Crystal record: InGa4PSb4 (R3m)

The starting structure is that of GaSb (F-43m), with 1/5 of the Sb replaced by P and 1/5 of the Ga replaced by In in one ordered arrangement.

Structure relaxed by PBEsol in the program VASP. Relaxed separately: the machine-learned potential PET-OMat-S.

Computing times, on virtual CPUs of a shared server
Method | k-points | One run
PBEsol (VASP) | 8×8×8 | 3.8 min on 4 CPUs
revTPSS (VASP) | 8×8×8 | 7.7 min on 8 CPUs
PET-OMat-S | n/a | under 1 s on 1 CPU
One run is the wall time to compute the 10-atom cell from scratch, at fixed geometry with those k-points, plus any analysis of its bands, orbitals and charges, which differs between methods.

The density of states is a broadened average over interpolated bands, and can be 20% or more from the value at the Fermi level itself. The formation energy's elemental references include orthorhombic P.

data_InGa4PSb4
_symmetry_space_group_name_H-M 'R3m'
_symmetry_Int_Tables_number 160
_cell_length_a 4.288
_cell_length_b 4.288
_cell_length_c 52.742
_cell_angle_alpha 90
_cell_angle_beta 90
_cell_angle_gamma 120
loop_
_atom_site_label
_atom_site_fract_x
_atom_site_fract_y
_atom_site_fract_z
P1 0 0 0.9469
Ga1 0 0 0.4003
Ga2 0 0 0.8008
Ga3 0 0 0.2013
Ga4 0 0 0.6019
In1 0 0 0.995
Sb1 0 0 0.3505
Sb2 0 0 0.7506
Sb3 0 0 0.1511
Sb4 0 0 0.5515

Method | Formation energy (eV/atom) | Volume per atom (Å³) | Bulk modulus (GPa) | Density of states at E_F (states/eV per atom)
PBEsol | −0.089 | 28.00 | n/a | 0.07
PET-OMat-S | −0.113 | 29.44 | 45 | n/a

It has no band gap in PBEsol.

At 0 K, PET-OMat-S finds no imaginary vibration in a supercell of 40 atoms.